Crystal record: Sr2ZrHfO6 (I4/m)

Sr2ZrHfO6 was derived from Sr2ZrTiO6 (Cm; itself made from BaTiO3 by substitution) by replacing Ti by Hf, then relaxing it anew from a structure of space group I4/m.

PBEsol: plane-wave DFT (Quantum ESPRESSO), gave the structure
HSE06@PBE: hybrid DFT (GPAW), at the PBEsol geometry
MACE-MPA-0: machine-learned potential, relaxed for itself
r2SCAN: meta-GGA DFT (VASP), at the PBEsol geometry

Computing times, on virtual CPUs of a shared server
Method | k-points | One run
PBEsol (Quantum ESPRESSO) | 5×5×5 | 2.8 min on 2 CPUs
r2SCAN (VASP) | 5×5×5 | not given
HSE06@PBE (GPAW) | 3×3×3 | not given
MACE-MPA-0 | n/a | under 1 s on 1 CPU
One run is the wall time to compute the 10-atom cell from scratch, at fixed geometry with those k-points, plus any analysis of its bands, orbitals and charges, which differs between methods.

A machine-learned potential finds that this structure, once disturbed, distorts and gains at least 7 meV per atom.

{"space_group": "I4/m (No. 87)", "abc_angstrom": [5.726, 5.726, 8.297], "angles": [90, 90, 90], "sites": [["O", "4e", 0, 0, 0.2492], ["O", "8h", 0.3082, 0.1902, 0], ["Hf", "2a", 0, 0, 0], ["Sr", "4d", 0, 0.5, 0.25], ["Zr", "2b", 0, 0, 0.5]]}

Sr has 8 O at 2.59 to 2.86 Å; Hf has 6 O at 2.07 Å; Zr has 6 O at 2.08 to 2.09 Å.

Property | PBEsol | HSE06@PBE | MACE-MPA-0 | r2SCAN
Band gap (eV) | 3.92 | 5.78 | n/a | 4.47
Formation energy (eV/atom) | −3.438 | n/a | −3.472 | n/a
Volume per atom (Å³) | 13.60 | n/a | 14.18 | n/a

In PBEsol the valence edge is mainly O p; the conduction edge is mainly Zr d and Hf d.

At 0 K, MACE-MPA-0 finds it unstable, with imaginary vibration at the zone centre (down to 85i cm⁻¹).